Relaxed structures: BaCu2Al

In BaCu2Al, every Ba atom was replaced by Sr or La. Each began in the structure of BaCu2Al, and the atoms and the lattice relaxed within its symmetry.

BaCu2Al (R-3m), relaxed in PBEsol+D3(BJ) (Quantum ESPRESSO):
{"group": "R-3m", "cell": {"a": 4.221, "c": 16.422}, "sites": [["Al", "3b", 0, 0, 0.5], ["Ba", "3a", 0, 0, 0], ["Cu", "6c", 0, 0, 0.1874]]}

BaCu2Al (R-3m), relaxed in LAK (VASP):
{"group": "R-3m", "cell": {"a": 4.377, "c": 17.285}, "sites": [["Al", "3b", 0, 0, 0.5], ["Ba", "3a", 0, 0, 0], ["Cu", "6c", 0, 0, 0.1853]]}

BaCu2Al (R-3m), relaxed in MS0 (VASP):
{"group": "R-3m", "cell": {"a": 4.28, "c": 17.149}, "sites": [["Al", "3b", 0, 0, 0.5], ["Ba", "3a", 0, 0, 0], ["Cu", "6c", 0, 0, 0.1853]]}

BaCu2Al (R-3m), relaxed in vdW-DF2 (SIESTA):
{"group": "R-3m", "cell": {"a": 4.457, "c": 17.363}, "sites": [["Al", "3b", 0, 0, 0.5], ["Ba", "3a", 0, 0, 0], ["Cu", "6c", 0, 0, 0.1909]]}

SrCu2Al (R-3m), relaxed in PBEsol (our DFT code):
{"group": "R-3m", "cell": {"a": 4.244, "c": 15.88}, "sites": [["Al", "3b", 0, 0, 0.5], ["Cu", "6c", 0, 0, 0.1879], ["Sr", "3a", 0, 0, 0]]}

SrCu2Al (R-3m), relaxed in MS0 (VASP):
{"group": "R-3m", "cell": {"a": 4.252, "c": 16.219}, "sites": [["Al", "3b", 0, 0, 0.5], ["Cu", "6c", 0, 0, 0.1868], ["Sr", "3a", 0, 0, 0]]}

SrCu2Al (R-3m), relaxed in HSE06 (our DFT code):
{"group": "R-3m", "cell": {"a": 4.329, "c": 16.058}, "sites": [["Al", "3b", 0, 0, 0.5], ["Cu", "6c", 0, 0, 0.1871], ["Sr", "3a", 0, 0, 0]]}

SrCu2Al (R-3m), relaxed in vdW-DF2 (SIESTA):
{"group": "R-3m", "cell": {"a": 4.405, "c": 16.217}, "sites": [["Al", "3b", 0, 0, 0.5], ["Cu", "6c", 0, 0, 0.194], ["Sr", "3a", 0, 0, 0]]}

LaCu2Al (R-3m), relaxed in PBEsol (our DFT code):
{"group": "R-3m", "cell": {"a": 4.249, "c": 14.72}, "sites": [["Al", "3b", 0, 0, 0.5], ["Cu", "6c", 0, 0, 0.1976], ["La", "3a", 0, 0, 0]]}

LaCu2Al (R-3m), relaxed in PBEsol+D3(BJ) (Quantum ESPRESSO):
{"group": "R-3m", "cell": {"a": 4.202, "c": 14.294}, "sites": [["Al", "3b", 0, 0, 0.5], ["Cu", "6c", 0, 0, 0.2006], ["La", "3a", 0, 0, 0]]}

LaCu2Al (R-3m), relaxed in LAK (VASP):
{"group": "R-3m", "cell": {"a": 4.349, "c": 15.201}, "sites": [["Al", "3b", 0, 0, 0.5], ["Cu", "6c", 0, 0, 0.1961], ["La", "3a", 0, 0, 0]]}

LaCu2Al (R-3m), relaxed in MS0 (VASP):
{"group": "R-3m", "cell": {"a": 4.234, "c": 15.053}, "sites": [["Al", "3b", 0, 0, 0.5], ["Cu", "6c", 0, 0, 0.1966], ["La", "3a", 0, 0, 0]]}

LaCu2Al (R-3m), relaxed in HSE06 (our DFT code):
{"group": "R-3m", "cell": {"a": 4.344, "c": 14.783}, "sites": [["Al", "3b", 0, 0, 0.5], ["Cu", "6c", 0, 0, 0.1983], ["La", "3a", 0, 0, 0]]}

LaCu2Al (R-3m), relaxed in vdW-DF2 (SIESTA):
{"group": "R-3m", "cell": {"a": 4.398, "c": 15.349}, "sites": [["Al", "3b", 0, 0, 0.5], ["Cu", "6c", 0, 0, 0.2026], ["La", "3a", 0, 0, 0]]}
